Relaxed structures: MoRhCu

In MoRhCu, every Cu atom was replaced by Al or Ag. Each began in the structure of MoRhCu, and the atoms and the lattice relaxed within its symmetry.

MoRhCu (Imm2), relaxed in LDA (VASP):
{"group": "Imm2", "cell": {"a": 2.691, "b": 3.733, "c": 7.833}, "sites": [["Cu", "2a", 0, 0, 0.3336], ["Mo", "2a", 0, 0, 0.0001], ["Rh", "2a", 0, 0, 0.6688]]}

MoRhCu (Imm2), relaxed in r2SCAN (our DFT code):
{"group": "Imm2", "cell": {"a": 2.721, "b": 3.779, "c": 7.919}, "sites": [["Cu", "2a", 0, 0, 0.3335], ["Mo", "2a", 0, 0, 0], ["Rh", "2a", 0, 0, 0.6691]]}

MoRhCu (Imm2), relaxed in r2SCAN-L (VASP):
{"group": "Imm2", "cell": {"a": 2.74, "b": 3.802, "c": 7.974}, "sites": [["Cu", "2a", 0, 0, 0.3337], ["Mo", "2a", 0, 0, 0], ["Rh", "2a", 0, 0, 0.6689]]}

MoRhCu (Imm2), relaxed in HSEsol (our DFT code):
{"group": "Imm2", "cell": {"a": 2.698, "b": 3.734, "c": 7.837}, "sites": [["Cu", "2a", 0, 0, 0.3334], ["Mo", "2a", 0, 0, 0.0005], ["Rh", "2a", 0, 0, 0.6686]]}

MoRhCu (Imm2), relaxed in HSE06 (our DFT code):
{"group": "Imm2", "cell": {"a": 2.718, "b": 3.765, "c": 7.899}, "sites": [["Cu", "2a", 0, 0, 0.3335], ["Mo", "2a", 0, 0, 0.0007], ["Rh", "2a", 0, 0, 0.6684]]}

MoRhAl (I4mm), relaxed in LDA (VASP):
{"group": "I4mm", "cell": {"a": 2.82, "c": 10.42}, "sites": [["Al", "2a", 0, 0, 0.3254], ["Mo", "2a", 0, 0, 0.0021], ["Rh", "2a", 0, 0, 0.6751]]}

MoRhAl (I4mm), relaxed in r2SCAN (our DFT code):
{"group": "I4mm", "cell": {"a": 2.846, "c": 10.513}, "sites": [["Al", "2a", 0, 0, 0.6755], ["Mo", "2a", 0, 0, 0.9983], ["Rh", "2a", 0, 0, 0.3235]]}

MoRhAl (I4mm), relaxed in r2SCAN-L (VASP):
{"group": "I4mm", "cell": {"a": 2.857, "c": 10.545}, "sites": [["Al", "2a", 0, 0, 0.3251], ["Mo", "2a", 0, 0, 0.001], ["Rh", "2a", 0, 0, 0.6766]]}

MoRhAl (I4mm), relaxed in HSEsol (our DFT code):
{"group": "I4mm", "cell": {"a": 2.819, "c": 10.387}, "sites": [["Al", "2a", 0, 0, 0.6761], ["Mo", "2a", 0, 0, 0.9981], ["Rh", "2a", 0, 0, 0.3232]]}

MoRhAl (I4mm), relaxed in HSE06 (our DFT code):
{"group": "I4mm", "cell": {"a": 2.835, "c": 10.447}, "sites": [["Al", "2a", 0, 0, 0.3239], ["Mo", "2a", 0, 0, 0.0016], ["Rh", "2a", 0, 0, 0.6771]]}

MoRhAg (Imm2), relaxed in r2SCAN (our DFT code):
{"group": "Imm2", "cell": {"a": 2.779, "b": 3.895, "c": 8.409}, "sites": [["Ag", "2a", 0, 0, 0.3336], ["Mo", "2a", 0, 0, 0.0092], ["Rh", "2a", 0, 0, 0.6599]]}

MoRhAg (Imm2), relaxed in r2SCAN-L (VASP):
{"group": "Imm2", "cell": {"a": 2.798, "b": 3.92, "c": 8.465}, "sites": [["Ag", "2a", 0, 0, 0.3336], ["Mo", "2a", 0, 0, 0.0091], ["Rh", "2a", 0, 0, 0.6599]]}

MoRhAg (Imm2), relaxed in HSEsol (our DFT code):
{"group": "Imm2", "cell": {"a": 2.748, "b": 3.84, "c": 8.326}, "sites": [["Ag", "2a", 0, 0, 0.3336], ["Mo", "2a", 0, 0, 0.0096], ["Rh", "2a", 0, 0, 0.6594]]}

MoRhAg (Imm2), relaxed in HSE06 (our DFT code):
{"group": "Imm2", "cell": {"a": 2.767, "b": 3.858, "c": 8.446}, "sites": [["Ag", "2a", 0, 0, 0.3336], ["Mo", "2a", 0, 0, 0.011], ["Rh", "2a", 0, 0, 0.658]]}

MoRhAl (Imm2), held on the lattice of MoRhCu, relaxed in PBEsol (our DFT code):
{"group": "Imm2", "cell": {"a": 2.708, "b": 3.757, "c": 7.886}, "sites": [["Al", "2a", 0, 0, 0.331], ["Mo", "2a", 0, 0, 0.0011], ["Rh", "2a", 0, 0, 0.6705]]}

MoRhAl (Imm2), held on the lattice of MoRhCu, relaxed in r2SCAN (our DFT code):
{"group": "Imm2", "cell": {"a": 2.721, "b": 3.779, "c": 7.919}, "sites": [["Al", "2a", 0, 0, 0.3309], ["Mo", "2a", 0, 0, 0.0009], ["Rh", "2a", 0, 0, 0.6708]]}

MoRhAl (Imm2), held on the lattice of MoRhCu, relaxed in r2SCAN-L (VASP):
{"group": "Imm2", "cell": {"a": 2.74, "b": 3.802, "c": 7.974}, "sites": [["Al", "2a", 0, 0, 0.3313], ["Mo", "2a", 0, 0, 0.0004], ["Rh", "2a", 0, 0, 0.6709]]}

MoRhAl (Imm2), held on the lattice of MoRhCu, relaxed in HSEsol (our DFT code):
{"group": "Imm2", "cell": {"a": 2.698, "b": 3.734, "c": 7.837}, "sites": [["Al", "2a", 0, 0, 0.331], ["Mo", "2a", 0, 0, 0.0014], ["Rh", "2a", 0, 0, 0.6702]]}

MoRhAl (Imm2), held on the lattice of MoRhCu, relaxed in HSE06 (our DFT code):
{"group": "Imm2", "cell": {"a": 2.717, "b": 3.765, "c": 7.899}, "sites": [["Al", "2a", 0, 0, 0.3311], ["Mo", "2a", 0, 0, 0.0012], ["Rh", "2a", 0, 0, 0.6703]]}
